Relaxed structures: MgCdC2O6

In MgCdC2O6, every Mg atom was replaced by Ca, Cu or Zn. Each began in the structure of MgCdC2O6, and the atoms and the lattice relaxed within its symmetry.

CaCdC2O6 (R-3), relaxed in PBE (VASP):
{"group": "R-3", "cell": {"a": 5.037, "c": 16.909}, "sites": [["C", "6c", 0, 0, 0.2523], ["Ca", "3b", 0, 0, 0.5], ["Cd", "3a", 0, 0, 0], ["O", "18f", 0.0002, 0.258, 0.2516]]}
